Relaxed structures: RuAgF6

In RuAgF6, one Ru atom in 6 was replaced by Fe, Co or Ir. All runs used one cell of 48 atoms, in which the atoms and the lattice relaxed.

RuAgF6 (P-31c), spin-polarized, relaxed in r2SCAN+rVV10:
{"group": "P-31c", "cell": {"a": 5.076, "c": 9.954}, "sites": [["Ag", "2c", "1/3", "2/3", 0.25], ["F", "12i", 0.0315, 0.3146, 0.6101], ["Ru", "2b", 0, 0, 0]]}

Fe substituting for Ru in RuAgF6 (P-31c), 1 in 6, spin-polarized, relaxed in r2SCAN:
{"group": "R-3", "cell": {"a": 8.947, "c": 30.109}, "sites": [["Ag", "18f", 0.0035, 0.3291, 0.9184], ["F", "18f", 0.0827, 0.189, 0.9652], ["F", "18f", 0.0836, 0.8882, 0.6301], ["F", "18f", 0.0842, 0.8884, 0.2969], ["F", "18f", 0.0868, 0.1964, 0.1309], ["F", "18f", 0.0873, 0.1963, 0.7966], ["F", "18f", 0.0931, 0.8962, 0.4637], ["Fe", "3a", 0, 0, 0], ["Ru", "3b", 0, 0, 0.5], ["Ru", "6c", 0, 0, 0.1671], ["Ru", "6c", 0, 0, 0.3335]]}

Fe substituting for Ru in RuAgF6 (P-31c), 1 in 6, spin-polarized, relaxed in PBEsol:
{"group": "R-3", "cell": {"a": 9.076, "c": 29.809}, "sites": [["Ag", "18f", 0.0009, 0.3247, 0.9184], ["F", "18f", 0.0824, 0.1852, 0.9652], ["F", "18f", 0.0869, 0.8927, 0.4633], ["F", "18f", 0.0913, 0.8972, 0.6308], ["F", "18f", 0.0921, 0.1944, 0.1311], ["F", "18f", 0.0927, 0.8982, 0.2959], ["F", "18f", 0.0931, 0.1948, 0.7957], ["Fe", "3a", 0, 0, 0], ["Ru", "3b", 0, 0, 0.5], ["Ru", "6c", 0, 0, 0.1678], ["Ru", "6c", 0, 0, 0.3326]]}

Fe substituting for Ru in RuAgF6 (P-31c), 1 in 6, spin-polarized, relaxed in r2SCAN+rVV10:
{"group": "R-3", "cell": {"a": 8.758, "c": 29.685}, "sites": [["Ag", "18f", 0.0005, 0.6604, 0.585], ["F", "18f", 0.0774, 0.1985, 0.2971], ["F", "18f", 0.0778, 0.1987, 0.6288], ["F", "18f", 0.0815, 0.882, 0.7969], ["F", "18f", 0.0817, 0.8817, 0.1294], ["F", "18f", 0.0937, 0.9004, 0.9648], ["F", "18f", 0.0977, 0.8964, 0.4632], ["Fe", "3a", 0, 0, 0], ["Ru", "3b", 0, 0, 0.5], ["Ru", "6c", 0, 0, 0.1661], ["Ru", "6c", 0, 0, 0.3343]]}

Co substituting for Ru in RuAgF6 (P-31c), 1 in 6, spin-polarized, relaxed in r2SCAN:
{"group": "R-3", "cell": {"a": 8.909, "c": 29.674}, "sites": [["Ag", "18f", 0.0008, 0.3045, 0.9211], ["Co", "3a", 0, 0, 0], ["F", "18f", 0.0687, 0.8825, 0.9647], ["F", "18f", 0.072, 0.8766, 0.463], ["F", "18f", 0.0816, 0.1961, 0.1334], ["F", "18f", 0.0846, 0.198, 0.7932], ["F", "18f", 0.0872, 0.8907, 0.6316], ["F", "18f", 0.0925, 0.8944, 0.2949], ["Ru", "3b", 0, 0, 0.5], ["Ru", "6c", 0, 0, 0.1706], ["Ru", "6c", 0, 0, 0.3315]]}

Co substituting for Ru in RuAgF6 (P-31c), 1 in 6, spin-polarized, relaxed in PBEsol:
{"group": "R-3", "cell": {"a": 9.019, "c": 29.609}, "sites": [["Ag", "18f", 0.0001, 0.6896, 0.9201], ["Co", "3a", 0, 0, 0], ["F", "18f", 0.0729, 0.1939, 0.463], ["F", "18f", 0.0832, 0.1865, 0.9647], ["F", "18f", 0.088, 0.8931, 0.1327], ["F", "18f", 0.0901, 0.8938, 0.7938], ["F", "18f", 0.0919, 0.1951, 0.6314], ["F", "18f", 0.0963, 0.1961, 0.295], ["Ru", "3b", 0, 0, 0.5], ["Ru", "6c", 0, 0, 0.1698], ["Ru", "6c", 0, 0, 0.3317]]}

Co substituting for Ru in RuAgF6 (P-31c), 1 in 6, spin-polarized, relaxed in r2SCAN+rVV10:
{"group": "R-3", "cell": {"a": 8.748, "c": 29.257}, "sites": [["Ag", "18f", 0.002, 0.3059, 0.9211], ["Co", "3a", 0, 0, 0], ["F", "18f", 0.0637, 0.8753, 0.9642], ["F", "18f", 0.0769, 0.199, 0.1328], ["F", "18f", 0.0796, 0.2008, 0.7928], ["F", "18f", 0.0807, 0.8807, 0.4624], ["F", "18f", 0.0814, 0.8823, 0.6306], ["F", "18f", 0.0874, 0.8863, 0.2947], ["Ru", "3b", 0, 0, 0.5], ["Ru", "6c", 0, 0, 0.1704], ["Ru", "6c", 0, 0, 0.3319]]}

Ir substituting for Ru in RuAgF6 (P-31c), 1 in 6, spin-polarized, relaxed in r2SCAN:
{"group": "R-3", "cell": {"a": 8.954, "c": 30.344}, "sites": [["Ag", "18f", 0.0017, 0.6729, 0.0828], ["F", "18f", 0.0811, 0.8844, 0.9629], ["F", "18f", 0.0885, 0.1962, 0.1315], ["F", "18f", 0.089, 0.1966, 0.7963], ["F", "18f", 0.0906, 0.8941, 0.6314], ["F", "18f", 0.0914, 0.8947, 0.2965], ["F", "18f", 0.0948, 0.1965, 0.4638], ["Ir", "3a", 0, 0, 0], ["Ru", "3b", 0, 0, 0.5], ["Ru", "6c", 0, 0, 0.1677], ["Ru", "6c", 0, 0, 0.3325]]}

Ir substituting for Ru in RuAgF6 (P-31c), 1 in 6, spin-polarized, relaxed in PBEsol:
{"group": "R-3", "cell": {"a": 9.093, "c": 30.063}, "sites": [["Ag", "18f", 0.0009, 0.3313, 0.0831], ["F", "18f", 0.0893, 0.1958, 0.963], ["F", "18f", 0.095, 0.9009, 0.1307], ["F", "18f", 0.0952, 0.9009, 0.7965], ["F", "18f", 0.0959, 0.1943, 0.6307], ["F", "18f", 0.0963, 0.1943, 0.2966], ["F", "18f", 0.0965, 0.1941, 0.4636], ["Ir", "3a", 0, 0, 0], ["Ru", "3b", 0, 0, 0.5], ["Ru", "6c", 0, 0, 0.1672], ["Ru", "6c", 0, 0, 0.333]]}

Ir substituting for Ru in RuAgF6 (P-31c), 1 in 6, spin-polarized, relaxed in r2SCAN+rVV10:
{"group": "R-3", "cell": {"a": 8.78, "c": 29.86}, "sites": [["Ag", "18f", 0.0026, 0.6735, 0.0829], ["F", "18f", 0.0768, 0.8771, 0.9622], ["F", "18f", 0.083, 0.1994, 0.1312], ["F", "18f", 0.0837, 0.1998, 0.7955], ["F", "18f", 0.085, 0.8854, 0.631], ["F", "18f", 0.0861, 0.8861, 0.2957], ["F", "18f", 0.0887, 0.1997, 0.4632], ["Ir", "3a", 0, 0, 0], ["Ru", "3b", 0, 0, 0.5], ["Ru", "6c", 0, 0, 0.168], ["Ru", "6c", 0, 0, 0.3323]]}
